Relaxed structures: Si

In pure Si, one Si atom in 36 was replaced by Ga, Sb or Bi. All runs used one cell of 36 atoms, in which the atoms and the lattice relaxed.

Ga substituting for Si in Si (P63/mmc), 1 in 36, relaxed in PBE (VASP):
{"group": "R3m", "cell": {"a": 11.55, "c": 19.164}, "sites": [["Ga", "3a", 0, 0, 0.9112], ["Si", "3a", 0, 0, 0.0364], ["Si", "3a", 0, 0, 0.2433], ["Si", "3a", 0, 0, 0.3677], ["Si", "3a", 0, 0, 0.5768], ["Si", "3a", 0, 0, 0.7013], ["Si", "9b", 0.2211, 0.4421, 0.5329], ["Si", "9b", 0.2215, 0.4429, 0.4096], ["Si", "9b", 0.2215, 0.4431, 0.8685], ["Si", "9b", 0.2217, 0.1109, 0.078], ["Si", "9b", 0.222, 0.444, 0.2011], ["Si", "9b", 0.2221, 0.4441, 0.0766], ["Si", "18c", 0, 0.3346, 0.2432], ["Si", "18c", 0.0011, 0.334, 0.7007]]}

Sb substituting for Si in Si (P63/mmc), 1 in 36, relaxed in PBE (VASP):
{"group": "R3m", "cell": {"a": 11.639, "c": 19.084}, "sites": [["Sb", "3a", 0, 0, 0.9096], ["Si", "3a", 0, 0, 0.0458], ["Si", "3a", 0, 0, 0.2423], ["Si", "3a", 0, 0, 0.3676], ["Si", "3a", 0, 0, 0.5771], ["Si", "3a", 0, 0, 0.7026], ["Si", "9b", 0.2124, 0.4248, 0.5313], ["Si", "9b", 0.2203, 0.4406, 0.744], ["Si", "9b", 0.2212, 0.4425, 0.4076], ["Si", "9b", 0.2216, 0.1108, 0.4096], ["Si", "9b", 0.2216, 0.1108, 0.5347], ["Si", "9b", 0.2219, 0.4437, 0.8685], ["Si", "18c", 0.0009, 0.3366, 0.91], ["Si", "18c", 0.0009, 0.3335, 0.0346]]}

Bi substituting for Si in Si (P63/mmc), 1 in 36, relaxed in PBE (VASP):
{"group": "R3m", "cell": {"a": 11.658, "c": 19.134}, "sites": [["Bi", "3a", 0, 0, 0.9098], ["Si", "3a", 0, 0, 0.0493], ["Si", "3a", 0, 0, 0.2423], ["Si", "3a", 0, 0, 0.3676], ["Si", "3a", 0, 0, 0.577], ["Si", "3a", 0, 0, 0.7027], ["Si", "9b", 0.2096, 0.4191, 0.5299], ["Si", "9b", 0.22, 0.4401, 0.7448], ["Si", "9b", 0.2208, 0.4417, 0.4071], ["Si", "9b", 0.2215, 0.443, 0.8689], ["Si", "9b", 0.2217, 0.1109, 0.4096], ["Si", "9b", 0.222, 0.111, 0.5348], ["Si", "18c", 0.0002, 0.3344, 0.701], ["Si", "18c", 0.0005, 0.3367, 0.91]]}
